Crystal record: HoMnB3C (Pbam)

The starting structure is that of GdCrB4 (Pbam), with Gd replaced by Ho, Cr replaced by Mn, and the B on one of its sites replaced by C.

Method
VASP relaxed the atoms and the lattice in PBE, with PBE PAW potentials (B, C, Mn_pv, Ho_3), a 520 eV cutoff, Gaussian smearing of 0.1 eV and 5×3×8 k-points along the computed cell's own vectors. The spins are collinear and spin–orbit coupling is left out, so no moment has an orbital part. An atom's moment is the part within a sphere round it, so the atoms' moments needn't add up to the cell's. In a test, such moments on V to Ni lay typically 0.2 to 0.4 μB from measured ordered moments. In a test, a search of spin orders like the one below ended with antiparallel spins for three in four known antiferromagnets, and with parallel ones for seven in eight ferromagnets.

Computing times, on virtual CPUs of a shared Intel Xeon server
Method | k-points | Work | Runs | Total CPU time
PBE (VASP) | 5×3×8 | 1 cell of 24 atoms, relaxed | 6 | 3 h
A total includes any relaxation, mostly from another method's geometry, and further runs for band edges, spin states, other properties or references, whose cells and meshes can differ.

The 4f electrons of Ho are frozen in the core, as in Ho³⁺, so no computed moment includes theirs. By Hund's rules the free ion has 10 μB, from spin and orbit together, and a crystal's field can lower that. The PBE formation energy is against the pure elements, each relaxed by the same method, and has no fitted corrections. In a test on known compounds, such values lay typically 0.05 eV per atom from measured enthalpies, and over 0.18 in one case of ten. It doesn't show whether the crystal is stable against other compounds.

Structure
The crystal is orthorhombic (Pbam). Its 24-atom cell in extended XYZ format, in Å:
24
Lattice="5.7465 0 0 0 11.0199 0 0 0 3.4587" pbc="T T T"
B 4.947 0.394 1.729
B 0.8 10.626 1.729
B 2.073 5.116 1.729
B 3.673 5.904 1.729
B 5.103 4.99 1.729
B 0.644 6.03 1.729
B 2.23 0.52 1.729
B 3.517 10.5 1.729
B 5.612 3.37 1.729
B 0.135 7.65 1.729
B 2.738 2.14 1.729
B 3.008 8.88 1.729
C 4.542 2.03 1.729
C 1.205 8.99 1.729
C 1.668 3.48 1.729
C 4.078 7.54 1.729
Mn 3.629 0.988 0
Mn 2.118 10.031 0
Mn 0.756 4.522 0
Mn 4.991 6.498 0
Ho 3.612 3.87 0
Ho 2.135 7.15 0
Ho 0.739 1.64 0
Ho 5.008 9.38 0

Spin moments in μB, without the 4f electrons of Ho, in the same order of atoms:
PBE: 0.00 0.00 0.00 0.00 0.02 0.02 −0.02 −0.02 0.01 0.01 −0.01 −0.01 0.00 0.00 0.00 0.00 1.05 1.05 −1.05 −1.05 0.01 0.01 −0.01 −0.01

Results
Property | Method and value
Net spin moment of the 24-atom cell, without the 4f electrons of Ho | PBE gives 0.00 μB
Formation energy | PBE gives −0.447 eV/atom
Volume | PBE gives 9.13 Å³ per atom

In PBE the state given has antiparallel spins that cancel, and no gap or one of under 0.1 eV. Its spins started with sizes of 4 μB on Mn. The crystal was first relaxed from a start with parallel spins, and two other patterns of signs were then tried at that geometry. The lower lay 4 meV per atom of Mn below the first state, so it was relaxed in its turn and is the one given. The first had parallel spins, with a net moment of 3.71 μB for this cell. So small a difference leaves the true order open. The relaxation kept the symmetry of the atoms and their starting spins. Any distortions of under 0.02 Å were then averaged out.